Magnetic moments of CrAsP4 (Pna21)

The starting structure is that of LiP5 (Pna21), with Li replaced by Cr, and the P on one of its sites replaced by As.

Method
VASP relaxed the atoms and the lattice in PBE, with PBE PAW potentials (P, Cr_pv, As), a 520 eV cutoff, Gaussian smearing of 0.1 eV and 3×5×4 k-points along the computed cell's own vectors. The spins are collinear and spin–orbit coupling is left out, so no moment has an orbital part. An atom's moment is the part within a sphere round it, so the atoms' moments needn't add up to the cell's. In a test, such moments on V to Ni lay typically 0.2 to 0.4 μB from measured ordered moments. In a test, a search of spin orders like the one below ended with antiparallel spins for three in four known antiferromagnets, and with parallel ones for seven in eight ferromagnets.

Computing times, on virtual CPUs of a shared server
Method | k-points | Work | Runs | Total CPU time
PBE (VASP) | 3×5×4 | 1 cell of 24 atoms, relaxed | 5 | 2.3 h
A total includes any relaxation, mostly from another method's geometry, and further runs for band edges, spin states, other properties or references, whose cells and meshes can differ.

The atoms moved far, or the cell changed much in shape, as it relaxed. So its bonds may not be those of the starting structure. The PBE formation energy is against the pure elements, each relaxed by the same method, and has no fitted corrections. In a test on known compounds, such values lay typically 0.05 eV per atom from measured enthalpies, and over 0.18 in one case of ten.

Results
Property | Method and value
Net spin moment of the 24-atom cell | PBE gives 2.74 μB
Formation energy | PBE gives 0.036 eV/atom
Volume | PBE gives 16.27 Å³ per atom

In PBE the state given has parallel spins, and no gap or one of under 0.1 eV. Its spins started with sizes of 3 μB on Cr. The crystal was first relaxed from a start with parallel spins, and two other patterns of signs were then tried at that geometry. The first state is the one given. The nearest other had antiparallel spins that cancel, and lay 1 meV per atom of Cr above it. So small a difference leaves the true order open. The relaxation kept the symmetry of the atoms and their starting spins. Any distortions of under 0.02 Å were then averaged out.

As the formation energy is positive, the crystal is unstable against its elements in this method.

Structure
The crystal is orthorhombic (Pna21). Its 24-atom cell in fractional coordinates:
a, b, c = 9.98, 5.692, 6.874 Å; α, β, γ = 90°, 90°, 90°
P 0.9322 0.8912 0.4241
P 0.0678 0.1088 0.9241
P 0.4322 0.6088 0.4241
P 0.5678 0.3912 0.9241
P 0.9137 0.8249 0.9377
P 0.0863 0.1751 0.4377
P 0.4137 0.6751 0.9377
P 0.5863 0.3249 0.4377
P 0.3357 0.4236 0.1556
P 0.6643 0.5764 0.6556
P 0.8357 0.0764 0.1556
P 0.1643 0.9236 0.6556
P 0.1235 0.5724 0.2018
P 0.8765 0.4276 0.7018
P 0.6235 0.9276 0.2018
P 0.3765 0.0724 0.7018
Cr 0.9378 0.4354 0.0267
Cr 0.0622 0.5646 0.5267
Cr 0.4378 0.0646 0.0267
Cr 0.5622 0.9354 0.5267
As 0.2157 0.9652 0.1631
As 0.7843 0.0348 0.6631
As 0.7157 0.5348 0.1631
As 0.2843 0.4652 0.6631

Spin moments in μB, in the same order of atoms:
PBE: 0.00 0.00 0.00 0.00 −0.01 −0.01 −0.01 −0.01 0.00 0.00 0.00 0.00 −0.02 −0.02 −0.02 −0.02 0.70 0.70 0.70 0.70 −0.01 −0.01 −0.01 −0.01